Relaxed structures: WMoS4

In WMoS4, every Mo atom was replaced by Zr or Re. Each began in the structure of WMoS4, and the atoms and the lattice relaxed within its symmetry.

WZrS4 (P-6m2), held on the lattice of WMoS4, relaxed in PBE+D3(BJ) (GPAW):
{"group": "P-6m2", "cell": {"a": 3.151, "c": 12.101}, "sites": [["S", "2h", "1/3", "2/3", 0.1396], ["S", "2i", "2/3", "1/3", 0.3701], ["W", "1d", "1/3", "2/3", 0.5], ["Zr", "1e", "2/3", "1/3", 0]]}
